Relaxed structures from a DFT study of H on O's site in YOF (R-3m)

They can include metastable forms and reference structures, such as a clean host or a free molecule. Learned potentials proposed many of the starting structures, and made any amorphous part.

A periodic cell (F22HO21Y22, charge -2, net moment 1 μB), relaxed in HSE06:
66
Lattice="7.5924 -6.5752 0 -7.5924 -2.1917 6.2998 -1.8981 -7.6711 -6.2998" pbc="T T T"
F -0.011 -8.778 -5.677
Y 1.859 -9.853 -4.553
Y 3.853 -13.171 -4.47
Y -1.9 -9.824 -4.498
Y -0.066 -6.599 -4.472
O 0.002 -11 -4.017
O 3.749 -10.92 -4.024
O 1.921 -7.671 -4.024
H -1.903 -6.001 -3.382
O -0.011 -13.164 -2.301
O -5.725 -9.898 -2.3
O 1.92 -9.886 -2.289
O 5.696 -9.849 -2.293
O -1.897 -9.967 -2.247
O -3.938 -6.547 -2.213
O 0.134 -6.545 -2.215
Y -1.903 -7.646 -1.883
Y 3.817 -10.99 -1.771
Y -3.792 -10.943 -1.765
Y 0.003 -10.945 -1.758
Y 1.903 -7.705 -1.758
Y 5.696 -7.68 -1.753
Y -0.018 -4.409 -1.763
Y -5.706 -7.705 -1.746
F -5.692 -12.069 -0.701
F -1.9 -12.108 -0.666
F -7.595 -8.784 -0.703
F -3.798 -8.792 -0.69
F 0.001 -8.783 -0.683
F 3.808 -8.775 -0.682
F -1.907 -5.494 -0.683
F 1.969 -5.476 -0.668
F 0.001 -2.213 -0.706
F 1.842 -12.032 -0.649
F -1.902 -14.309 0.611
F 5.709 -7.674 0.627
F -3.796 -10.972 0.665
F -0.027 -10.955 0.69
F -5.67 -7.674 0.668
F -1.898 -7.694 0.707
F 1.898 -7.695 0.673
F -3.794 -4.398 0.674
F 0.006 -4.444 0.651
F 3.803 -4.374 0.679
Y -3.793 -8.786 1.718
Y -0.01 -8.792 1.713
Y 3.835 -8.756 1.75
Y -5.684 -5.488 1.725
Y -1.889 -5.503 1.723
Y 1.907 -5.486 1.727
Y -1.905 -12.131 1.759
O -1.902 -9.895 2.284
O 1.9 -9.871 2.276
O -3.791 -6.587 2.292
O 0.005 -6.599 2.284
O 3.768 -6.585 2.278
O -7.548 -6.541 2.274
O -1.906 -3.339 2.273
O -3.784 -8.78 3.986
O -0.004 -8.784 3.983
O -5.682 -5.494 4.001
O -1.889 -5.495 3.992
Y 0.003 -6.587 4.547
Y -5.705 -3.31 4.548
Y -3.787 -6.59 4.56
F -1.909 -7.679 5.587

A periodic cell (F22HO21Y22, charge -3), relaxed in HSE06:
66
Lattice="7.5924 -6.5752 0 -7.5924 -2.1917 6.2998 -1.8981 -7.6711 -6.2998" pbc="T T T"
F -0.007 -8.774 -5.694
Y 1.863 -9.859 -4.562
Y -1.935 -9.787 -4.458
Y -0.068 -6.603 -4.471
Y 3.852 -13.219 -4.438
O 0.009 -10.989 -4.019
O 3.754 -10.917 -4.023
O 1.917 -7.672 -4.026
H -1.905 -6.014 -3.374
O -0.008 -13.166 -2.305
O 1.932 -9.872 -2.292
O 5.698 -9.847 -2.295
O -1.848 -10.023 -2.195
O -3.951 -6.486 -2.174
O 0.14 -6.538 -2.22
Y -1.957 -7.676 -1.902
Y 0.03 -10.958 -1.759
Y 3.817 -10.964 -1.761
Y -3.794 -10.88 -1.808
Y -5.669 -7.728 -1.776
Y 1.894 -7.7 -1.754
Y 5.695 -7.676 -1.763
Y -0.024 -4.415 -1.765
F -5.69 -12.069 -0.708
F -7.597 -8.772 -0.705
F -3.8 -8.791 -0.652
F 0.017 -8.779 -0.674
F 3.818 -8.759 -0.673
F -1.904 -5.491 -0.681
F 1.983 -5.479 -0.674
F -0.005 -2.222 -0.712
F -1.893 -12.155 -0.63
F 1.827 -12.017 -0.628
F -1.913 -14.359 0.621
F 5.726 -7.653 0.586
F 0.017 -4.467 0.633
F -3.798 -10.967 0.66
F -0.037 -10.946 0.696
F -5.66 -7.668 0.663
F -1.896 -7.705 0.724
F 1.896 -7.69 0.672
F -3.798 -4.399 0.669
F 3.8 -4.358 0.667
Y -1.915 -12.138 1.749
Y -3.796 -8.788 1.723
Y 0.004 -8.794 1.711
Y -5.683 -5.482 1.722
Y -1.886 -5.517 1.719
Y 1.894 -5.468 1.726
Y 3.893 -8.721 1.779
O -1.898 -3.392 2.236
O -1.905 -9.899 2.281
O 1.898 -9.875 2.272
O -3.796 -6.59 2.292
O 0.009 -6.605 2.286
O -7.553 -6.536 2.265
O 3.733 -6.55 2.252
O -3.785 -8.78 3.983
O -0.009 -8.783 3.983
O -5.685 -5.503 4.001
O -1.884 -5.492 3.987
O -3.881 -2.246 4.014
Y -5.72 -3.318 4.547
Y -3.776 -6.579 4.56
Y 0.008 -6.576 4.55
F -1.919 -7.675 5.565

A periodic cell (F22HO21Y22, charge -3, net moment 2 μB), relaxed in HSE06:
66
Lattice="7.5924 -6.5752 0 -7.5924 -2.1917 6.2998 -1.8981 -7.6711 -6.2998" pbc="T T T"
F 0.068 -8.819 -5.698
Y 3.908 -13.217 -4.487
Y 1.848 -9.856 -4.542
Y -1.899 -9.731 -4.506
Y -0.131 -6.654 -4.49
O -0.002 -11.013 -4.021
O 3.75 -10.918 -4.015
O 1.945 -7.667 -4.025
H -1.91 -5.988 -3.364
O -0.012 -13.167 -2.299
O -5.735 -9.902 -2.292
O 1.915 -9.896 -2.288
O 5.697 -9.846 -2.289
O -1.899 -9.938 -2.211
O -3.919 -6.547 -2.188
O 0.112 -6.544 -2.184
Y 3.813 -10.992 -1.777
Y -3.783 -10.937 -1.776
Y -0.009 -10.941 -1.774
Y -5.693 -7.702 -1.758
Y -1.902 -7.659 -1.846
Y 1.885 -7.71 -1.774
Y -0.019 -4.417 -1.769
Y 5.696 -7.679 -1.748
F -5.664 -12.08 -0.729
F -1.897 -12.077 -0.697
F -7.595 -8.782 -0.703
F -3.805 -8.796 -0.674
F 0.011 -8.788 -0.665
F 3.78 -8.789 -0.705
F -1.916 -5.483 -0.671
F 1.979 -5.484 -0.675
F 0.001 -2.216 -0.708
F 1.832 -12.026 -0.65
F -1.904 -14.187 0.596
F 5.627 -7.718 0.606
F 0.008 -4.468 0.634
F -3.789 -10.973 0.663
F -0.032 -10.955 0.696
F -5.655 -7.66 0.658
F -1.893 -7.695 0.717
F 1.894 -7.699 0.674
F -3.8 -4.4 0.678
F 3.799 -4.367 0.663
Y -3.8 -8.784 1.723
Y -0.003 -8.796 1.719
Y -5.69 -5.501 1.724
Y -1.877 -5.494 1.726
Y 1.905 -5.479 1.724
Y -1.909 -12.137 1.759
Y 3.851 -8.745 1.76
O -1.903 -9.89 2.289
O 1.897 -9.88 2.282
O -3.786 -6.583 2.297
O 0.009 -6.606 2.287
O 3.747 -6.577 2.275
O -7.548 -6.541 2.28
O -1.904 -3.353 2.271
O -3.78 -8.777 3.992
O -0.002 -8.786 3.977
O -5.679 -5.497 4.005
O -1.877 -5.505 3.99
Y -3.781 -6.588 4.566
Y 0.012 -6.588 4.556
Y -5.708 -3.313 4.553
F -1.902 -7.682 5.583

A periodic cell (F22HO21Y22, charge +1), relaxed in DD-RSH-CAM:
66
Lattice="7.5924 -6.5752 0 -7.5924 -2.1917 6.2998 -1.8981 -7.6711 -6.2998" pbc="T T T"
F -0.116 -8.7 -5.519
Y 3.698 -13.091 -4.604
Y -1.9 -9.979 -4.593
Y 1.891 -9.843 -4.558
O 0.005 -10.973 -4.009
O 3.772 -10.943 -4.02
H -1.892 -7.674 -3.996
O 1.912 -7.658 -4.011
O -1.896 -9.801 -2.353
O -3.725 -6.606 -2.374
O -0.065 -6.61 -2.373
O -0.002 -13.151 -2.305
O -5.684 -9.857 -2.306
O 1.903 -9.852 -2.295
O 5.692 -9.872 -2.316
Y 3.808 -10.957 -1.755
Y -5.687 -7.671 -1.764
Y -0.006 -4.384 -1.77
Y 0.012 -10.959 -1.749
Y -3.804 -10.949 -1.743
Y 1.897 -7.671 -1.747
Y 5.701 -7.67 -1.748
Y -1.896 -7.67 -1.628
F -1.891 -12.063 -0.687
F 1.937 -12.075 -0.738
F -5.745 -12.015 -0.653
F -7.571 -8.758 -0.697
F -3.795 -8.752 -0.685
F -0.001 -8.757 -0.686
F 3.845 -8.747 -0.669
F -1.896 -5.481 -0.68
F 1.853 -5.498 -0.726
F -0.005 -2.215 -0.695
F 0.023 -10.957 0.67
F -3.787 -10.949 0.681
F -5.687 -7.663 0.687
F -1.896 -7.677 0.688
F 1.899 -7.674 0.686
F -3.802 -4.38 0.684
F -0.001 -4.393 0.695
F 3.777 -4.387 0.673
F -1.898 -14.353 0.766
F 5.803 -7.612 0.781
Y -1.896 -12.042 1.735
Y -3.78 -8.77 1.75
Y 3.796 -8.77 1.74
Y -7.493 -8.701 1.696
Y -5.678 -5.459 1.734
Y 1.879 -5.497 1.739
Y 0.014 -8.772 1.751
Y -1.913 -5.487 1.757
O -1.885 -9.866 2.301
O 1.907 -9.854 2.305
O -7.577 -6.559 2.28
O -3.795 -6.578 2.296
O -0.013 -6.58 2.307
O 3.783 -6.565 2.285
O -1.899 -3.305 2.293
O -3.796 -8.77 4.002
O 0.004 -8.767 4.01
O -5.696 -5.476 3.992
O -1.914 -5.468 4.02
Y -3.809 -6.574 4.548
Y -0.004 -6.577 4.553
Y -5.696 -3.284 4.551
F -1.908 -7.669 5.609

A periodic cell (F22HO21Y22, net moment 1 μB), relaxed in DD-RSH-CAM:
66
Lattice="7.5924 -6.5752 0 -7.5924 -2.1917 6.2998 -1.8981 -7.6711 -6.2998" pbc="T T T"
F -0.086 -8.712 -5.656
Y 3.696 -13.087 -4.593
Y -1.846 -9.911 -4.534
Y 1.852 -9.818 -4.53
O 0.012 -11.016 -4.025
O 3.768 -10.938 -4.023
H -1.936 -7.663 -3.986
O -3.736 -6.603 -2.37
O 0 -13.144 -2.306
O -5.699 -9.858 -2.304
O -1.97 -9.903 -2.278
O 1.945 -9.871 -2.272
O 5.683 -9.861 -2.312
O -0.023 -6.499 -2.302
Y 3.819 -10.973 -1.753
Y 0.008 -10.923 -1.772
Y -5.687 -7.668 -1.753
Y 1.864 -7.678 -1.771
Y -0.005 -4.355 -1.755
Y -3.827 -10.968 -1.736
Y -1.834 -7.71 -1.703
Y 5.692 -7.667 -1.744
F -1.893 -12.114 -0.657
F 1.931 -12.082 -0.724
F -5.733 -12.037 -0.66
F 0.005 -8.762 -0.667
F -7.578 -8.738 -0.705
F -3.806 -8.742 -0.684
F 3.852 -8.735 -0.656
F -1.904 -5.476 -0.673
F 1.889 -5.479 -0.703
F -0.017 -2.205 -0.7
F 0.016 -10.954 0.662
F -3.786 -10.949 0.675
F -5.695 -7.665 0.695
F -1.879 -7.681 0.676
F 1.893 -7.676 0.677
F -3.809 -4.378 0.678
F 0.004 -4.383 0.7
F 3.785 -4.387 0.674
F -1.909 -14.373 0.765
F 5.799 -7.599 0.763
Y -1.9 -12.054 1.734
Y -3.767 -8.759 1.733
Y 0.01 -8.771 1.75
Y 3.804 -8.772 1.736
Y -5.694 -5.474 1.727
Y -1.904 -5.472 1.742
Y 1.88 -5.505 1.734
Y -7.524 -8.779 1.754
O -1.881 -9.868 2.297
O 1.902 -9.855 2.292
O -5.639 -9.827 2.274
O -7.588 -6.555 2.279
O -3.792 -6.572 2.285
O -0.012 -6.581 2.304
O 3.78 -6.573 2.285
O -1.906 -3.298 2.286
O -3.796 -8.767 3.997
O 0.003 -8.765 4.006
O -5.69 -5.47 3.987
O -1.91 -5.478 4.008
Y -3.807 -6.58 4.544
Y -5.698 -3.281 4.548
Y 0.006 -6.571 4.556
F -1.912 -7.663 5.597

A periodic cell (F22HO21Y22, charge -1), relaxed in DD-RSH-CAM:
66
Lattice="7.5924 -6.5752 0 -7.5924 -2.1917 6.2998 -1.8981 -7.6711 -6.2998" pbc="T T T"
F -0.027 -8.783 -5.626
Y -1.899 -9.91 -4.56
Y 1.871 -9.855 -4.566
Y 3.849 -13.121 -4.507
O -0.006 -10.987 -4.007
O 3.736 -10.922 -4.024
O 1.902 -7.681 -4.017
H -1.899 -5.893 -3.35
O -0.012 -13.163 -2.304
O -5.696 -9.892 -2.306
O -1.901 -9.864 -2.32
O 1.9 -9.887 -2.296
O 5.694 -9.851 -2.293
O -3.906 -6.619 -2.255
O 0.107 -6.616 -2.252
Y 3.821 -11.005 -1.782
Y -1.898 -7.601 -1.798
Y -0.023 -4.427 -1.779
Y -3.785 -10.956 -1.747
Y -0.004 -10.958 -1.745
Y -5.722 -7.704 -1.739
Y 1.923 -7.708 -1.749
Y 5.699 -7.682 -1.746
F -5.699 -12.061 -0.696
F -1.897 -12.052 -0.704
F 1.87 -12.047 -0.676
F -7.593 -8.792 -0.702
F -3.79 -8.797 -0.692
F -0.008 -8.792 -0.685
F 3.813 -8.785 -0.684
F -1.909 -5.496 -0.675
F 1.939 -5.491 -0.682
F 0.002 -2.227 -0.709
F -1.899 -14.262 0.593
F -3.795 -10.974 0.671
F -0.012 -10.964 0.687
F -5.673 -7.677 0.67
F -1.899 -7.688 0.712
F 1.9 -7.698 0.679
F 5.718 -7.684 0.684
F -3.788 -4.402 0.68
F 0.001 -4.449 0.654
F 3.786 -4.379 0.678
Y -3.798 -8.793 1.727
Y -0.01 -8.797 1.724
Y 3.808 -8.77 1.738
Y -5.673 -5.484 1.727
Y -1.896 -5.507 1.741
Y 1.912 -5.501 1.729
Y -1.9 -12.123 1.768
Y -7.651 -8.74 1.795
O -1.9 -9.895 2.291
O 1.903 -9.872 2.289
O -3.79 -6.593 2.298
O 0.004 -6.599 2.287
O 3.787 -6.595 2.283
O -7.532 -6.541 2.273
O -1.899 -3.319 2.289
O -3.785 -8.785 3.99
O -0.001 -8.787 3.988
O -5.687 -5.498 4.002
O -1.893 -5.493 3.999
Y 0 -6.594 4.541
Y -3.797 -6.596 4.56
Y -5.699 -3.312 4.553
F -1.909 -7.685 5.597

A periodic cell (F22HO21Y22, charge -2, net moment 1 μB), relaxed in DD-RSH-CAM:
66
Lattice="7.5924 -6.5752 0 -7.5924 -2.1917 6.2998 -1.8981 -7.6711 -6.2998" pbc="T T T"
F 0 -8.785 -5.689
Y 1.859 -9.851 -4.557
Y 3.839 -13.158 -4.477
Y -1.899 -9.842 -4.503
Y -0.052 -6.588 -4.477
O 0.006 -11.004 -4.014
O 3.746 -10.915 -4.021
O 1.924 -7.669 -4.022
H -1.902 -5.988 -3.356
O -0.011 -13.165 -2.304
O -5.72 -9.896 -2.305
O 1.914 -9.883 -2.294
O 5.694 -9.849 -2.295
O -1.898 -9.981 -2.248
O -3.948 -6.539 -2.22
O 0.142 -6.537 -2.22
Y -1.904 -7.646 -1.876
Y 0.003 -10.95 -1.753
Y 3.815 -10.986 -1.769
Y -3.792 -10.949 -1.76
Y 1.905 -7.702 -1.755
Y 5.695 -7.68 -1.751
Y -0.017 -4.406 -1.763
Y -5.709 -7.703 -1.744
F -5.687 -12.072 -0.707
F -1.9 -12.114 -0.662
F -7.591 -8.783 -0.711
F -3.8 -8.794 -0.69
F 0.003 -8.785 -0.681
F 3.803 -8.776 -0.687
F -1.908 -5.493 -0.682
F 1.973 -5.474 -0.665
F 0.002 -2.215 -0.713
F 1.838 -12.029 -0.645
F -1.902 -14.306 0.606
F 5.697 -7.682 0.616
F -3.796 -10.967 0.666
F -0.027 -10.95 0.695
F -5.662 -7.67 0.668
F -1.897 -7.695 0.721
F 1.895 -7.694 0.676
F 0.004 -4.453 0.652
F -3.793 -4.4 0.676
F 3.797 -4.372 0.679
Y -3.79 -8.786 1.719
Y -0.009 -8.793 1.717
Y 3.833 -8.758 1.745
Y -5.682 -5.485 1.724
Y -1.89 -5.506 1.726
Y 1.904 -5.489 1.727
Y -1.906 -12.131 1.757
O -1.901 -9.895 2.287
O 1.901 -9.871 2.279
O -3.792 -6.587 2.294
O 0.005 -6.6 2.287
O 3.766 -6.586 2.279
O -7.544 -6.536 2.275
O -1.908 -3.342 2.276
O -3.784 -8.78 3.985
O -0.002 -8.786 3.984
O -5.68 -5.493 3.999
O -1.888 -5.498 3.99
Y -5.701 -3.31 4.548
Y -3.788 -6.591 4.561
Y 0.004 -6.587 4.55
F -1.912 -7.679 5.577

A periodic cell (F22HO21Y22, charge -3), relaxed in DD-RSH-CAM:
66
Lattice="7.5924 -6.5752 0 -7.5924 -2.1917 6.2998 -1.8981 -7.6711 -6.2998" pbc="T T T"
F 0.011 -8.783 -5.702
Y 1.867 -9.859 -4.572
Y -1.939 -9.803 -4.461
Y -0.05 -6.59 -4.475
Y 3.842 -13.212 -4.437
O 0.011 -10.986 -4.012
O 3.752 -10.912 -4.019
O 1.918 -7.674 -4.022
H -1.902 -6.004 -3.364
O -0.01 -13.167 -2.309
O 1.922 -9.867 -2.299
O 5.696 -9.846 -2.297
O -1.846 -10.032 -2.2
O -3.965 -6.477 -2.177
O 0.148 -6.534 -2.231
Y -1.966 -7.674 -1.911
Y 3.813 -10.955 -1.756
Y -3.795 -10.887 -1.804
Y -5.676 -7.73 -1.773
Y 5.698 -7.673 -1.758
Y -0.02 -4.41 -1.765
Y 0.03 -10.968 -1.75
Y 1.9 -7.693 -1.747
F -5.685 -12.075 -0.715
F -7.597 -8.774 -0.707
F -3.799 -8.79 -0.654
F 0.02 -8.779 -0.678
F 3.814 -8.76 -0.678
F -1.904 -5.492 -0.685
F 1.987 -5.477 -0.67
F -0.006 -2.223 -0.714
F -1.889 -12.163 -0.623
F 1.822 -12.009 -0.621
F -1.91 -14.357 0.624
F 5.715 -7.659 0.581
F 0.014 -4.473 0.632
F -3.797 -10.962 0.663
F -0.037 -10.94 0.701
F -5.654 -7.665 0.664
F -1.896 -7.707 0.726
F 1.891 -7.689 0.673
F -3.797 -4.405 0.668
F 3.798 -4.356 0.671
Y -1.914 -12.132 1.746
Y -3.793 -8.785 1.722
Y 0.001 -8.795 1.711
Y -5.681 -5.478 1.721
Y -1.887 -5.527 1.719
Y 1.889 -5.467 1.721
Y 3.893 -8.723 1.774
O -1.901 -3.397 2.239
O -1.907 -9.898 2.286
O 1.895 -9.874 2.276
O -3.795 -6.59 2.296
O 0.012 -6.606 2.29
O -7.553 -6.533 2.266
O 3.728 -6.549 2.254
O -3.784 -8.781 3.979
O -0.006 -8.785 3.982
O -5.681 -5.503 3.998
O -1.882 -5.497 3.982
O -3.88 -2.247 4.008
Y -3.775 -6.581 4.565
Y 0.005 -6.578 4.557
Y -5.721 -3.323 4.553
F -1.92 -7.675 5.562

A periodic cell (F22HO21Y22, charge -3, net moment 2 μB), relaxed in DD-RSH-CAM:
66
Lattice="7.5924 -6.5752 0 -7.5924 -2.1917 6.2998 -1.8981 -7.6711 -6.2998" pbc="T T T"
F 0.082 -8.828 -5.707
Y 3.898 -13.209 -4.493
Y 1.849 -9.856 -4.544
Y -1.898 -9.746 -4.511
Y -0.122 -6.646 -4.494
O 0.003 -11.019 -4.017
O 3.747 -10.912 -4.013
O 1.95 -7.668 -4.023
H -1.922 -5.972 -3.357
O -0.011 -13.168 -2.3
O -5.732 -9.901 -2.295
O 1.911 -9.895 -2.291
O 5.696 -9.845 -2.291
O -1.899 -9.951 -2.211
O -3.926 -6.54 -2.19
O 0.118 -6.54 -2.184
Y 3.811 -10.988 -1.776
Y -3.782 -10.94 -1.773
Y -0.009 -10.944 -1.77
Y -5.692 -7.7 -1.758
Y -1.902 -7.662 -1.84
Y 1.885 -7.71 -1.772
Y -0.02 -4.417 -1.77
Y 5.695 -7.68 -1.746
F -5.659 -12.083 -0.735
F -1.897 -12.077 -0.697
F -7.59 -8.78 -0.709
F -3.806 -8.798 -0.671
F 0.012 -8.79 -0.661
F 3.775 -8.791 -0.71
F -1.919 -5.483 -0.669
F 1.983 -5.482 -0.674
F 0.003 -2.22 -0.716
F 1.829 -12.023 -0.645
F -1.904 -14.171 0.59
F 5.612 -7.729 0.597
F 0.006 -4.481 0.631
F -3.787 -10.97 0.663
F -0.031 -10.95 0.7
F -5.644 -7.654 0.656
F -1.892 -7.695 0.726
F 1.892 -7.7 0.676
F -3.8 -4.402 0.68
F 3.792 -4.364 0.66
Y -3.797 -8.785 1.725
Y -0.002 -8.796 1.722
Y -5.688 -5.497 1.724
Y -1.878 -5.497 1.728
Y 1.903 -5.482 1.723
Y -1.909 -12.137 1.759
Y 3.85 -8.747 1.758
O -1.902 -9.889 2.292
O 1.896 -9.88 2.285
O -3.787 -6.584 2.298
O 0.009 -6.607 2.29
O 3.742 -6.579 2.276
O -7.544 -6.533 2.282
O -1.909 -3.358 2.275
O -3.779 -8.776 3.991
O -0.001 -8.788 3.978
O -5.678 -5.496 4.005
O -1.876 -5.508 3.989
Y -3.781 -6.588 4.566
Y 0.013 -6.587 4.56
Y -5.705 -3.313 4.555
F -1.906 -7.681 5.576

A periodic cell (F22HO21Y22, net moment 1 μB), relaxed in HSE06:
66
Lattice="7.5924 -6.5752 0 -7.5924 -2.1917 6.2998 -1.8981 -7.6711 -6.2998" pbc="T T T"
F -0.129 -8.708 -5.538
Y -1.902 -9.972 -4.581
Y 1.879 -9.836 -4.555
Y 3.787 -13.085 -4.541
O -0.002 -10.974 -4.008
O 3.747 -10.923 -4.028
H -1.88 -7.711 -3.977
O 1.899 -7.664 -4.018
O -0.009 -13.147 -2.303
O -5.685 -9.88 -2.302
O 1.91 -9.869 -2.284
O -1.905 -9.815 -2.349
O 5.693 -9.832 -2.296
O -3.842 -6.636 -2.3
O 0.05 -6.633 -2.296
Y 3.835 -10.99 -1.774
Y -0.03 -4.41 -1.785
Y -3.797 -10.94 -1.739
Y 0.01 -10.949 -1.744
Y -5.717 -7.687 -1.747
Y 1.922 -7.687 -1.74
Y 5.697 -7.661 -1.748
Y -1.897 -7.608 -1.71
F -1.889 -12.056 -0.685
F 1.908 -12.059 -0.708
F -5.755 -12.025 -0.655
F -7.578 -8.777 -0.702
F -3.799 -8.778 -0.68
F -0.013 -8.783 -0.688
F 3.851 -8.74 -0.652
F -1.898 -5.481 -0.665
F 1.893 -5.476 -0.69
F 0 -2.219 -0.7
F -1.903 -14.33 0.643
F -3.798 -10.969 0.674
F 0.013 -10.958 0.681
F -5.703 -7.664 0.695
F -1.902 -7.666 0.671
F 1.892 -7.681 0.675
F -3.793 -4.378 0.675
F -0.009 -4.397 0.682
F 3.794 -4.382 0.698
F 5.816 -7.613 0.772
Y -3.801 -8.779 1.736
Y -0.004 -8.782 1.735
Y 3.801 -8.765 1.741
Y -5.674 -5.46 1.728
Y 1.902 -5.498 1.734
Y -1.9 -12.087 1.754
Y -7.59 -8.7 1.76
Y -1.912 -5.495 1.76
O -1.898 -9.866 2.291
O 1.905 -9.846 2.298
O -3.794 -6.583 2.299
O -0.013 -6.586 2.292
O 3.783 -6.582 2.282
O -7.548 -6.539 2.267
O -1.904 -3.309 2.292
O -3.796 -8.766 3.995
O 0 -8.765 4.001
O -5.7 -5.479 3.991
O -1.916 -5.465 4.021
Y -0.007 -6.571 4.546
Y -3.814 -6.579 4.559
Y -5.706 -3.293 4.552
F -1.927 -7.668 5.601

A periodic cell (F22HO21Y22, net moment 1 μB), relaxed in DD-RSH-CAM:
66
Lattice="7.5924 -6.5752 0 -7.5924 -2.1917 6.2998 -1.8981 -7.6711 -6.2998" pbc="T T T"
F -0.117 -8.715 -5.539
Y -1.899 -9.971 -4.588
Y 1.878 -9.839 -4.561
Y 3.782 -13.081 -4.545
O -0.001 -10.978 -4.008
O 3.737 -10.924 -4.026
H -1.916 -7.717 -3.964
O 1.91 -7.667 -4.017
O -1.904 -9.811 -2.356
O -0.015 -13.15 -2.303
O -5.685 -9.877 -2.305
O 1.905 -9.866 -2.291
O 5.688 -9.825 -2.293
O -3.849 -6.636 -2.3
O 0.061 -6.627 -2.293
Y 3.83 -10.992 -1.776
Y -0.033 -4.405 -1.788
Y -3.794 -10.936 -1.74
Y 0.003 -10.947 -1.742
Y -5.718 -7.689 -1.746
Y 1.918 -7.69 -1.739
Y 5.697 -7.658 -1.749
Y -1.893 -7.601 -1.706
F -1.892 -12.053 -0.688
F 1.899 -12.059 -0.706
F -5.749 -12.028 -0.656
F -7.575 -8.779 -0.702
F -3.795 -8.774 -0.678
F -0.014 -8.781 -0.683
F 3.85 -8.738 -0.652
F -1.899 -5.478 -0.664
F 1.897 -5.474 -0.691
F 0.001 -2.218 -0.703
F -1.901 -14.325 0.632
F -3.794 -10.966 0.676
F 0.008 -10.955 0.687
F -5.701 -7.668 0.696
F -1.9 -7.662 0.673
F 1.891 -7.678 0.677
F -3.8 -4.383 0.678
F -0.003 -4.394 0.687
F 3.796 -4.386 0.695
F 5.811 -7.617 0.771
Y -3.795 -8.777 1.735
Y -0.003 -8.775 1.736
Y 3.8 -8.764 1.742
Y -5.677 -5.465 1.73
Y 1.906 -5.499 1.735
Y -1.904 -12.095 1.762
Y -7.583 -8.701 1.76
Y -1.911 -5.491 1.755
O -1.896 -9.869 2.291
O 1.902 -9.852 2.299
O -3.789 -6.58 2.297
O -0.011 -6.578 2.296
O 3.78 -6.58 2.284
O -7.547 -6.541 2.268
O -1.899 -3.31 2.288
O -3.799 -8.77 3.994
O 0.001 -8.771 4
O -5.694 -5.481 3.992
O -1.909 -5.468 4.016
Y -0.006 -6.58 4.55
Y -3.808 -6.581 4.558
Y -5.699 -3.294 4.553
F -1.926 -7.674 5.6
